Relaxed structures: WCu5

Films of WCu5 with (10-10) faces were cut to different thicknesses. Each has the bulk's composition, and bare surfaces. Indices refer to the conventional cell of the ordered crystal (P6322). On the hexagonal axes of the simpler crystal in which Cu and W aren't told apart, (10-10) is of the type {11-20}. The in-plane lattice was held at the bulk's, and all atoms relaxed.

The (10-10) surface of WCu5 (P6322), 3.9 Å film, relaxed in PBE (VASP):
12
Lattice="4.518 0 0 0 8.6826 0 0 0 15.6088" pbc="T T F"
Cu 0 6.512 5.451
Cu 3.733 4.396 6.575
Cu 0.785 8.628 6.575
Cu 2.259 6.512 6.717
W 0 2.171 7.742
Cu 3.042 0 7.804
Cu 1.476 4.341 7.804
W 0 6.512 7.867
Cu 2.259 2.171 8.892
Cu 0.785 0.055 9.034
Cu 3.733 4.287 9.034
Cu 0 2.171 10.158

The (10-10) surface of WCu5 (P6322), 7.8 Å film, relaxed in PBE (VASP):
24
Lattice="4.518 0 0 0 8.6826 0 0 0 19.5219" pbc="T T F"
Cu 0 6.512 6.418
W 0 2.171 6.735
Cu 3.179 4.345 6.676
Cu 1.339 8.678 6.676
Cu 0.913 4.35 7.711
Cu 2.259 6.512 7.698
Cu 3.605 8.674 7.711
Cu 2.259 2.171 7.86
W 0 6.512 8.879
Cu 1.484 0.019 9.189
Cu 0 2.171 9.208
Cu 3.034 4.322 9.189
Cu 0.775 4.36 10.333
Cu 2.259 6.512 10.314
Cu 3.743 8.663 10.333
W 2.259 2.171 10.643
Cu 0 6.512 11.662
Cu 1.346 0.009 11.81
Cu 0 2.171 11.824
Cu 3.172 4.333 11.81
Cu 3.598 0.004 12.845
Cu 0.92 4.337 12.845
W 2.259 6.512 12.787
Cu 2.259 2.171 13.104

The (10-10) surface of WCu5 (P6322), 11.7 Å film, relaxed in PBE (VASP):
36
Lattice="4.518 0 0 0 8.6826 0 0 0 23.4351" pbc="T T F"
Cu 0 6.512 6.509
Cu 1.377 0.005 6.627
Cu 3.141 4.336 6.627
W 0 2.171 6.675
Cu 0.87 4.354 7.738
Cu 3.648 8.67 7.738
Cu 2.259 2.171 7.79
Cu 2.259 6.512 7.756
W 0 6.512 8.993
Cu 3.018 4.344 9.142
Cu 1.5 8.68 9.142
Cu 0 2.171 9.156
Cu 0.75 4.353 10.412
Cu 2.259 6.512 10.383
Cu 3.768 8.67 10.412
W 2.259 2.171 10.471
Cu 1.486 0 11.718
Cu 3.032 4.341 11.718
Cu 0 6.512 11.675
Cu 0 2.171 11.76
Cu 3.768 0.012 13.023
Cu 0.75 4.329 13.023
W 2.259 6.512 12.964
Cu 2.259 2.171 13.052
Cu 1.5 0.002 14.293
Cu 3.018 4.339 14.293
Cu 0 6.512 14.279
W 0 2.171 14.442
Cu 2.259 6.512 15.645
Cu 3.648 0.012 15.697
Cu 2.259 2.171 15.679
Cu 0.87 4.329 15.697
Cu 3.141 4.347 16.808
W 0 6.512 16.76
Cu 1.377 8.677 16.808
Cu 0 2.171 16.926
